Relaxed structures: In2Al3PAs4

Films of In2Al3PAs4 with (010) faces were cut to different thicknesses. Each has the bulk's composition, and bare surfaces. Indices refer to the conventional cell of the ordered crystal (Imm2). On the tetragonal axes of the simpler crystal in which P and As aren't told apart, (010) is of the type {100}. The in-plane lattice was held at the bulk's, and all atoms relaxed.

The (010) surface of In2Al3PAs4 (Imm2), 4.1 Å film, relaxed in PBEsol (Quantum ESPRESSO):
20
Lattice="4.093 0 0 0 28.9382 0 0 0 15.053" pbc="T T F"
As 0 12.585 5.875
As 0 19.29 5.876
As 0 24.902 6.07
As 0 7.8 6.304
In 2.047 13.913 6.707
Al 0 17.159 6.989
In 2.047 20.281 7.089
Al 2.047 25.603 7.256
P 0 1.725 7.4
Al 2.047 8.666 7.375
P 2.047 16.194 7.653
Al 0 23.136 7.678
Al 0 11.134 7.797
In 0 5.812 7.964
Al 2.047 2.69 8.064
In 0 28.382 8.346
As 2.047 22.27 8.749
As 2.047 10.433 8.983
As 2.047 4.821 9.177
As 2.047 27.054 9.178

The (010) surface of In2Al3PAs4 (Imm2), 6.2 Å film, relaxed in PBEsol (Quantum ESPRESSO):
30
Lattice="4.093 0 0 0 28.9382 0 0 0 17.106" pbc="T T F"
As 0 7.382 6.181
P 0 1.602 6.297
As 0 12.829 6.272
As 0 18.563 6.274
As 0 24.59 6.313
Al 2.047 2.664 6.89
Al 2.047 8.536 6.887
In 2.047 14.267 6.884
In 2.047 20.009 6.865
Al 2.047 25.777 6.935
In 0 0.342 8.553
As 2.047 4.465 8.553
In 0 6.135 8.553
As 2.047 10.342 8.553
Al 0 11.793 8.553
P 2.047 16.198 8.553
Al 0 17.52 8.553
As 2.047 22.041 8.553
Al 0 23.477 8.553
As 2.047 27.619 8.553
Al 2.047 2.664 10.215
Al 2.047 8.536 10.219
In 2.047 14.267 10.222
In 2.047 20.009 10.241
Al 2.047 25.777 10.171
P 0 1.602 10.809
As 0 12.829 10.833
As 0 18.563 10.832
As 0 24.59 10.793
As 0 7.382 10.925

The (010) surface of In2Al3PAs4 (Imm2), 8.2 Å film, relaxed in PBEsol (Quantum ESPRESSO):
40
Lattice="4.093 0 0 0 28.9382 0 0 0 19.159" pbc="T T F"
As 0 7.424 6.206
As 0 18.521 6.231
As 0 24.613 6.221
P 0 1.634 6.255
As 0 12.814 6.317
Al 2.047 2.624 6.967
In 2.047 19.903 6.966
Al 2.047 25.714 6.99
Al 2.047 8.494 7.051
In 2.047 14.173 7.107
Al 0 23.368 8.343
In 0 0.218 8.373
In 0 5.998 8.43
Al 0 17.429 8.434
Al 0 11.673 8.493
As 2.047 21.982 8.512
P 2.047 16.155 8.642
As 2.047 27.537 8.588
As 2.047 4.372 8.654
As 2.047 10.268 8.72
As 0 24.737 10.439
P 0 1.686 10.517
As 0 18.841 10.505
As 0 7.513 10.647
As 0 13.068 10.571
Al 2.047 2.959 10.725
In 2.047 20.467 10.729
Al 2.047 26.142 10.666
Al 2.047 8.899 10.816
In 2.047 14.687 10.786
Al 0 22.963 12.108
In 0 28.642 12.052
In 0 5.434 12.193
Al 0 11.245 12.169
Al 0 17.093 12.192
As 2.047 27.284 12.842
As 2.047 4.052 12.928
As 2.047 10.144 12.938
P 2.047 16.103 12.904
As 2.047 21.893 12.953
